ZrTi2Si3O12 (P1)

ZrTi2Si3O12 was built from TiSiO4 (P2; itself made from SiO2 by substitution) by replacing 33.3% of the Ti by Zr in an ordered pattern.

How was it computed?
GPAW relaxed the cell in PBE, with GPAW's PBE PAW data sets, plane waves to 800 eV, Gaussian smearing of 0.02 eV. That geometry also served for the hybrid PBEsol0 (VASP) and r2SCAN (VASP).

Computing times, on virtual CPUs of a shared server
Method | k-points | One run
PBE (GPAW) | 4×4×3 | 8 min on 8 CPUs
r2SCAN (VASP) | 4×4×3 | not given
PBEsol0 (VASP) | 2×3×2 | not given
One run is the wall time to compute the 18-atom cell from scratch, at fixed geometry with those k-points, plus any analysis of its bands, orbitals and charges, which differs between methods.

Where are the atoms?
The crystal is triclinic (P1). Its primitive cell in extended XYZ format, in Å:
18
Lattice="5.9536 0.0806 0.0123 0.0736 5.4841 0.0845 0.0192 0.1466 9.409" pbc="T T T"
O 0.575 0.437 7.208
O 4.121 1.06 5.277
O 2.574 4.506 6.047
O 4.009 1.946 8.362
O 1.813 3.844 8.515
O 0.128 3.424 6.465
O 5.857 2.929 2.891
O 3.985 3.766 1.153
O 1.977 1.584 1.194
O 3.796 4.425 3.73
O 1.761 0.768 4.036
O 5.709 5.531 2.193
Si 1.281 4.425 7.071
Si 4.844 4.166 2.494
Si 3.106 5.453 4.804
Zr 5.148 1.803 6.777
Ti 2.938 2.703 0.111
Ti 0.824 1.302 2.56

What does the calculation predict?
Property | Method and value
Band gap (eV) | PBE gives 4.04, PBEsol0 gives 6.48, r2SCAN gives 4.48
Formation energy (eV/atom) | PBE gives −2.880
Volume per atom (Å³) | PBE gives 17.06

In PBE the valence edge is mainly O p; the conduction edge is mainly Ti d. Local-orbital LDA in the program CP2K has no result, as its relaxation didn't settle in 14 steps. The machine-learned potential MACE-MPA-0+D3(BJ) has no result, as it relaxes the crystal to another structure.